Relaxed structures: Nb4Ta3Mo2

Hydrostatic pressure was applied to Nb4Ta3Mo2. The atoms and the lattice relaxed at each pressure.

Nb4Ta3Mo2 (P-3m1), relaxed in HSEsol+SOC:
{"group": "P-3m1", "cell": {"a": 4.61, "c": 8.258}, "sites": [["Mo", "2d", "1/3", "2/3", 0.778], ["Nb", "2c", 0, 0, 0.3305], ["Nb", "2d", "1/3", "2/3", 0.1114], ["Ta", "1a", 0, 0, 0], ["Ta", "2d", "1/3", "2/3", 0.4512]]}

Nb4Ta3Mo2 (P-3m1), at 2 GPa, relaxed in r2SCAN:
{"group": "P-3m1", "cell": {"a": 4.628, "c": 8.349}, "sites": [["Mo", "2d", "1/3", "2/3", 0.7775], ["Nb", "2c", 0, 0, 0.3309], ["Nb", "2d", "1/3", "2/3", 0.1113], ["Ta", "1a", 0, 0, 0], ["Ta", "2d", "1/3", "2/3", 0.45]]}

Nb4Ta3Mo2 (P-3m1), at 2 GPa, relaxed in PBEsol:
{"group": "P-3m1", "cell": {"a": 4.585, "c": 8.313}, "sites": [["Mo", "2d", "1/3", "2/3", 0.7776], ["Nb", "2c", 0, 0, 0.3308], ["Nb", "2d", "1/3", "2/3", 0.1113], ["Ta", "1a", 0, 0, 0], ["Ta", "2d", "1/3", "2/3", 0.4485]]}

Nb4Ta3Mo2 (P-3m1), at 2 GPa, relaxed in r2SCAN+SOC:
{"group": "P-3m1", "cell": {"a": 4.628, "c": 8.351}, "sites": [["Mo", "2d", "1/3", "2/3", 0.7775], ["Nb", "2c", 0, 0, 0.3311], ["Nb", "2d", "1/3", "2/3", 0.1113], ["Ta", "1a", 0, 0, 0], ["Ta", "2d", "1/3", "2/3", 0.45]]}

Nb4Ta3Mo2 (P-3m1), at 2 GPa, relaxed in HSE06:
{"group": "P-3m1", "cell": {"a": 4.626, "c": 8.297}, "sites": [["Mo", "2d", "1/3", "2/3", 0.778], ["Nb", "2c", 0, 0, 0.3302], ["Nb", "2d", "1/3", "2/3", 0.1115], ["Ta", "1a", 0, 0, 0], ["Ta", "2d", "1/3", "2/3", 0.4514]]}

Nb4Ta3Mo2 (P-3m1), at 2 GPa, relaxed in HSEsol+SOC:
{"group": "P-3m1", "cell": {"a": 4.593, "c": 8.243}, "sites": [["Mo", "2d", "1/3", "2/3", 0.7778], ["Nb", "2c", 0, 0, 0.3305], ["Nb", "2d", "1/3", "2/3", 0.1115], ["Ta", "1a", 0, 0, 0], ["Ta", "2d", "1/3", "2/3", 0.4508]]}

Nb4Ta3Mo2 (P-3m1), at 4 GPa, relaxed in r2SCAN:
{"group": "P-3m1", "cell": {"a": 4.613, "c": 8.326}, "sites": [["Mo", "2d", "1/3", "2/3", 0.7775], ["Nb", "2c", 0, 0, 0.3309], ["Nb", "2d", "1/3", "2/3", 0.1113], ["Ta", "1a", 0, 0, 0], ["Ta", "2d", "1/3", "2/3", 0.4498]]}

Nb4Ta3Mo2 (P-3m1), at 4 GPa, relaxed in PBEsol:
{"group": "P-3m1", "cell": {"a": 4.57, "c": 8.292}, "sites": [["Mo", "2d", "1/3", "2/3", 0.7776], ["Nb", "2c", 0, 0, 0.3308], ["Nb", "2d", "1/3", "2/3", 0.1113], ["Ta", "1a", 0, 0, 0], ["Ta", "2d", "1/3", "2/3", 0.4482]]}

Nb4Ta3Mo2 (P-3m1), at 4 GPa, relaxed in r2SCAN+SOC:
{"group": "P-3m1", "cell": {"a": 4.613, "c": 8.327}, "sites": [["Mo", "2d", "1/3", "2/3", 0.7775], ["Nb", "2c", 0, 0, 0.3311], ["Nb", "2d", "1/3", "2/3", 0.1113], ["Ta", "1a", 0, 0, 0], ["Ta", "2d", "1/3", "2/3", 0.4498]]}

Nb4Ta3Mo2 (P-3m1), at 4 GPa, relaxed in HSE06:
{"group": "P-3m1", "cell": {"a": 4.61, "c": 8.276}, "sites": [["Mo", "2d", "1/3", "2/3", 0.778], ["Nb", "2c", 0, 0, 0.3303], ["Nb", "2d", "1/3", "2/3", 0.1116], ["Ta", "1a", 0, 0, 0], ["Ta", "2d", "1/3", "2/3", 0.4511]]}

Nb4Ta3Mo2 (P-3m1), at 4 GPa, relaxed in HSEsol+SOC:
{"group": "P-3m1", "cell": {"a": 4.579, "c": 8.223}, "sites": [["Mo", "2d", "1/3", "2/3", 0.7778], ["Nb", "2c", 0, 0, 0.3305], ["Nb", "2d", "1/3", "2/3", 0.1115], ["Ta", "1a", 0, 0, 0], ["Ta", "2d", "1/3", "2/3", 0.4506]]}

Nb4Ta3Mo2 (P-3m1), at 6 GPa, relaxed in r2SCAN:
{"group": "P-3m1", "cell": {"a": 4.599, "c": 8.304}, "sites": [["Mo", "2d", "1/3", "2/3", 0.7776], ["Nb", "2c", 0, 0, 0.3309], ["Nb", "2d", "1/3", "2/3", 0.1113], ["Ta", "1a", 0, 0, 0], ["Ta", "2d", "1/3", "2/3", 0.4495]]}

Nb4Ta3Mo2 (P-3m1), at 6 GPa, relaxed in PBEsol:
{"group": "P-3m1", "cell": {"a": 4.556, "c": 8.273}, "sites": [["Mo", "2d", "1/3", "2/3", 0.7776], ["Nb", "2c", 0, 0, 0.3309], ["Nb", "2d", "1/3", "2/3", 0.1113], ["Ta", "1a", 0, 0, 0], ["Ta", "2d", "1/3", "2/3", 0.448]]}

Nb4Ta3Mo2 (P-3m1), at 6 GPa, relaxed in r2SCAN+SOC:
{"group": "P-3m1", "cell": {"a": 4.598, "c": 8.305}, "sites": [["Mo", "2d", "1/3", "2/3", 0.7775], ["Nb", "2c", 0, 0, 0.3311], ["Nb", "2d", "1/3", "2/3", 0.1113], ["Ta", "1a", 0, 0, 0], ["Ta", "2d", "1/3", "2/3", 0.4495]]}

Nb4Ta3Mo2 (P-3m1), at 6 GPa, relaxed in HSE06:
{"group": "P-3m1", "cell": {"a": 4.596, "c": 8.255}, "sites": [["Mo", "2d", "1/3", "2/3", 0.7779], ["Nb", "2c", 0, 0, 0.3303], ["Nb", "2d", "1/3", "2/3", 0.1116], ["Ta", "1a", 0, 0, 0], ["Ta", "2d", "1/3", "2/3", 0.4508]]}

Nb4Ta3Mo2 (P-3m1), at 6 GPa, relaxed in HSEsol+SOC:
{"group": "P-3m1", "cell": {"a": 4.565, "c": 8.203}, "sites": [["Mo", "2d", "1/3", "2/3", 0.7778], ["Nb", "2c", 0, 0, 0.3306], ["Nb", "2d", "1/3", "2/3", 0.1116], ["Ta", "1a", 0, 0, 0], ["Ta", "2d", "1/3", "2/3", 0.4503]]}

Nb4Ta3Mo2 (P-3m1), at 8 GPa, relaxed in r2SCAN:
{"group": "P-3m1", "cell": {"a": 4.584, "c": 8.284}, "sites": [["Mo", "2d", "1/3", "2/3", 0.7776], ["Nb", "2c", 0, 0, 0.331], ["Nb", "2d", "1/3", "2/3", 0.1113], ["Ta", "1a", 0, 0, 0], ["Ta", "2d", "1/3", "2/3", 0.4493]]}

Nb4Ta3Mo2 (P-3m1), at 8 GPa, relaxed in PBEsol:
{"group": "P-3m1", "cell": {"a": 4.542, "c": 8.256}, "sites": [["Mo", "2d", "1/3", "2/3", 0.7777], ["Nb", "2c", 0, 0, 0.3309], ["Nb", "2d", "1/3", "2/3", 0.1112], ["Ta", "1a", 0, 0, 0], ["Ta", "2d", "1/3", "2/3", 0.4479]]}

Nb4Ta3Mo2 (P-3m1), at 8 GPa, relaxed in r2SCAN+SOC:
{"group": "P-3m1", "cell": {"a": 4.584, "c": 8.284}, "sites": [["Mo", "2d", "1/3", "2/3", 0.7776], ["Nb", "2c", 0, 0, 0.3311], ["Nb", "2d", "1/3", "2/3", 0.1113], ["Ta", "1a", 0, 0, 0], ["Ta", "2d", "1/3", "2/3", 0.4493]]}

Nb4Ta3Mo2 (P-3m1), at 8 GPa, relaxed in HSE06:
{"group": "P-3m1", "cell": {"a": 4.582, "c": 8.234}, "sites": [["Mo", "2d", "1/3", "2/3", 0.778], ["Nb", "2c", 0, 0, 0.3304], ["Nb", "2d", "1/3", "2/3", 0.1116], ["Ta", "1a", 0, 0, 0], ["Ta", "2d", "1/3", "2/3", 0.4505]]}

Nb4Ta3Mo2 (P-3m1), at 8 GPa, relaxed in HSEsol+SOC:
{"group": "P-3m1", "cell": {"a": 4.552, "c": 8.183}, "sites": [["Mo", "2d", "1/3", "2/3", 0.7779], ["Nb", "2c", 0, 0, 0.3306], ["Nb", "2d", "1/3", "2/3", 0.1115], ["Ta", "1a", 0, 0, 0], ["Ta", "2d", "1/3", "2/3", 0.4501]]}
